Relaxed structures: Co2GaAl

The outermost plane of Al on both faces of a (110) film of Co2GaAl was replaced by Mn, In or Hf. The film has 16 atoms in its cell. They relaxed, at the in-plane lattice that an earlier step gave it.

A (110) film of Co2GaAl, about 8 Å thick, relaxed in PBEsol (our DFT code):
16
Lattice="4.0021 0 0 0 5.6598 0 0 0 19.0032" pbc="T T F"
Ga 2.001 2.83 6.34
Al 2.001 0 6.386
Co 0 1.438 6.601
Co 0 4.222 6.601
Ga 0 0 8.509
Co 2.001 1.417 8.502
Al 0 2.83 8.525
Co 2.001 4.243 8.502
Al 2.001 0 10.478
Co 0 1.413 10.501
Ga 2.001 2.83 10.494
Co 0 4.247 10.501
Co 2.001 1.392 12.402
Co 2.001 4.268 12.402
Al 0 2.83 12.618
Ga 0 0 12.663

A (110) film of Co2GaAl, about 8 Å thick, relaxed in SG4 (VASP):
16
Lattice="4.0021 0 0 0 5.6598 0 0 0 19.0032" pbc="T T F"
Ga 2.001 2.83 6.337
Al 2.001 0 6.388
Co 0 1.437 6.593
Co 0 4.223 6.593
Ga 0 0 8.506
Co 2.001 1.418 8.501
Al 0 2.83 8.521
Co 2.001 4.242 8.501
Al 2.001 0 10.482
Co 0 1.412 10.503
Ga 2.001 2.83 10.497
Co 0 4.248 10.503
Co 2.001 1.393 12.411
Co 2.001 4.267 12.411
Al 0 2.83 12.615
Ga 0 0 12.666

A (110) film of Co2GaAl, about 8 Å thick, relaxed in r2SCAN (our DFT code):
16
Lattice="4.0021 0 0 0 5.6598 0 0 0 19.0032" pbc="T T F"
Ga 2.001 2.83 6.336
Al 2.001 0 6.404
Co 0 1.439 6.589
Co 0 4.221 6.589
Ga 0 0 8.494
Co 2.001 1.419 8.512
Al 0 2.83 8.511
Co 2.001 4.241 8.512
Al 2.001 0 10.492
Co 0 1.411 10.491
Ga 2.001 2.83 10.509
Co 0 4.249 10.491
Co 2.001 1.391 12.415
Co 2.001 4.269 12.415
Al 0 2.83 12.6
Ga 0 0 12.668

A (110) film of Co2GaAl, about 8 Å thick, with Mn for the outermost Al, spin-polarized, relaxed in PBEsol (our DFT code):
16
Lattice="4.0021 0 0 0 5.6598 0 0 0 19.3234" pbc="T T F"
Ga 2.001 2.83 6.461
Mn 2.001 0 6.652
Co 0 1.45 6.788
Co 0 4.21 6.788
Co 2.001 1.429 8.628
Co 2.001 4.231 8.628
Ga 0 0 8.661
Al 0 2.83 8.717
Al 2.001 0 10.606
Co 0 1.401 10.696
Ga 2.001 2.83 10.662
Co 0 4.259 10.696
Co 2.001 1.38 12.536
Co 2.001 4.28 12.536
Mn 0 2.83 12.672
Ga 0 0 12.863

A (110) film of Co2GaAl, about 8 Å thick, with Mn for the outermost Al, spin-polarized, relaxed in r2SCAN (our DFT code) (doubtful):
16
Lattice="4.0021 0 0 0 5.6598 0 0 0 19.3234" pbc="T T F"
Mn 2.001 0 6.628
Co 0 1.49 6.638
Ga 2.001 2.83 6.597
Co 0 4.17 6.638
Ga 0 0 8.589
Co 2.001 1.42 8.676
Al 0 2.83 8.668
Co 2.001 4.239 8.676
Co 0 1.409 10.647
Co 0 4.25 10.647
Al 2.001 0 10.655
Ga 2.001 2.83 10.735
Ga 0 0 12.727
Co 2.001 1.34 12.686
Mn 0 2.83 12.695
Co 2.001 4.32 12.686

A (110) film of Co2GaAl, about 8 Å thick, with In for the outermost Al, relaxed in PBEsol (our DFT code):
16
Lattice="4.0021 0 0 0 5.6598 0 0 0 19.3234" pbc="T T F"
In 2.001 0 6.125
Ga 2.001 2.83 6.519
Co 0 1.492 6.778
Co 0 4.168 6.778
Co 2.001 1.416 8.649
Co 2.001 4.244 8.649
Ga 0 0 8.664
Al 0 2.83 8.727
Al 2.001 0 10.596
Co 0 1.414 10.675
Ga 2.001 2.83 10.659
Co 0 4.246 10.675
Co 2.001 1.338 12.545
Co 2.001 4.322 12.545
Ga 0 0 12.804
In 0 2.83 13.199

A (110) film of Co2GaAl, about 8 Å thick, with In for the outermost Al, relaxed in r2SCAN (our DFT code):
16
Lattice="4.0021 0 0 0 5.6598 0 0 0 19.3234" pbc="T T F"
In 2.001 0 6.101
Ga 2.001 2.83 6.522
Co 0 1.49 6.767
Co 0 4.17 6.767
Ga 0 0 8.65
Co 2.001 1.419 8.663
Al 0 2.83 8.712
Co 2.001 4.241 8.663
Al 2.001 0 10.612
Co 0 1.411 10.661
Ga 2.001 2.83 10.674
Co 0 4.249 10.661
Co 2.001 1.34 12.556
Co 2.001 4.32 12.556
Ga 0 0 12.802
In 0 2.83 13.223

A (110) film of Co2GaAl, about 8 Å thick, with Hf for the outermost Al, relaxed in PBEsol (our DFT code):
16
Lattice="4.0021 0 0 0 5.6598 0 0 0 19.3234" pbc="T T F"
Ga 2.001 2.83 6.308
Hf 2.001 0 6.423
Co 0 1.595 6.78
Co 0 4.065 6.78
Ga 0 0 8.599
Co 2.001 1.443 8.607
Co 2.001 4.217 8.607
Al 0 2.83 8.795
Al 2.001 0 10.528
Co 0 1.387 10.717
Ga 2.001 2.83 10.725
Co 0 4.273 10.717
Co 2.001 1.235 12.544
Co 2.001 4.425 12.544
Hf 0 2.83 12.901
Ga 0 0 13.016

A (110) film of Co2GaAl, about 8 Å thick, with Hf for the outermost Al, relaxed in SG4 (VASP):
16
Lattice="4.0021 0 0 0 5.6598 0 0 0 19.3234" pbc="T T F"
Ga 2.001 2.83 6.31
Hf 2.001 0 6.422
Co 0 1.59 6.777
Co 0 4.07 6.777
Ga 0 0 8.601
Co 2.001 1.443 8.604
Co 2.001 4.217 8.604
Al 0 2.83 8.792
Al 2.001 0 10.532
Co 0 1.387 10.719
Ga 2.001 2.83 10.723
Co 0 4.273 10.719
Co 2.001 1.24 12.547
Co 2.001 4.42 12.547
Hf 0 2.83 12.901
Ga 0 0 13.013

A (110) film of Co2GaAl, about 8 Å thick, with Hf for the outermost Al, relaxed in r2SCAN (our DFT code):
16
Lattice="4.0021 0 0 0 5.6598 0 0 0 19.3234" pbc="T T F"
Ga 2.001 2.83 6.286
Hf 2.001 0 6.407
Co 0 1.603 6.777
Co 0 4.057 6.777
Ga 0 0 8.591
Co 2.001 1.445 8.612
Co 2.001 4.215 8.612
Al 0 2.83 8.795
Al 2.001 0 10.529
Co 0 1.385 10.711
Ga 2.001 2.83 10.732
Co 0 4.275 10.711
Co 2.001 1.227 12.547
Co 2.001 4.433 12.547
Hf 0 2.83 12.916
Ga 0 0 13.037
